Monoclinic AgAu3As4O12 from first principles

This crystal was built from AgVO3 (C2/c) by replacing V by As, then replacing 75% of the Ag by Au in an ordered pattern.

How was it computed?
PBE: plane-wave DFT (our DFT code), gave the structure
HSE06@PBE: hybrid DFT (GPAW), at the PBE geometry
r2SCAN+D3(BJ)-ATM: meta-GGA DFT (our DFT code), at the PBE geometry

Computing times, on virtual CPUs of a shared Intel Xeon (Granite Rapids) server
Method | k-points | One run
PBE (our DFT code) | 3×3×4 | 4.8 min on 1 CPU
r2SCAN+D3(BJ)-ATM (our DFT code) | 3×3×4 | 3.7 min on 4 CPUs
HSE06@PBE (GPAW) | 2×2×2 | not given
One run is the wall time to compute the 20-atom cell from scratch, at fixed geometry with those k-points, plus any analysis of its bands, orbitals and charges, which differs between methods.

An atom moved by 1.4 Å as the cell relaxed, so its bonds may not be those that it was built with. The cell's proportions changed by 62% as it relaxed. A machine-learned potential finds that this structure, once disturbed, distorts and gains at least 16 meV per atom.

What does the calculation predict?
Band gap (eV): PBE gives 1.56, HSE06@PBE gives 2.87, r2SCAN+D3(BJ)-ATM gives 1.93
Formation energy (eV/atom): PBE gives −0.712
Volume per atom (Å³): PBE gives 21.43

In PBE the gap is indirect. The machine-learned potential SevenNet-0 has no result, as it relaxes the crystal to another structure.

What is known of its stability?
At 0 K, PBE finds no imaginary vibration at the zone centre.

Where are the atoms?
Monoclinic, C2 (No. 5), with a = 12.815 Å, b = 13.838 Å, c = 4.876 Å, β = 97.5°
O 4c (0.2899, 0.4560, 0.299), 4c (0.2130, 0.0382, 0.200), 4c (0.1569, 0.1588, 0.619), 4c (0.1557, 0.8348, 0.120), 4c (0.1335, 0.3931, 0.851), 4c (0.1356, 0.6011, 0.328)
As 4c (0.2387, 0.0695, 0.554), 4c (0.2417, 0.9212, 0.057)
Au 2a (0, 0.8451, 0), 2b (0, 0.1482, 1/2), 2b (0, 0.5912, 1/2)
Ag 2a (0, 0.4701, 0)